Relaxed structures: LiCd

In LiCd, every Cd atom was replaced by Zn, Ga or In. Each began in the structure of LiCd, and the atoms and the lattice relaxed within its symmetry.

LiGa (Fd-3m), relaxed in PBE (GPAW):
{"group": "Fd-3m", "origin": 2, "cell": {"a": 6.291}, "sites": [["Ga", "8b", 0.125, 0.125, 0.625], ["Li", "8a", 0.125, 0.125, 0.125]]}

LiIn (Fd-3m), held on the lattice of LiCd, relaxed in PBE (GPAW):
{"group": "Fd-3m", "origin": 2, "cell": {"a": 6.718}, "sites": [["In", "8b", 0.125, 0.125, 0.625], ["Li", "8a", 0.125, 0.125, 0.125]]}
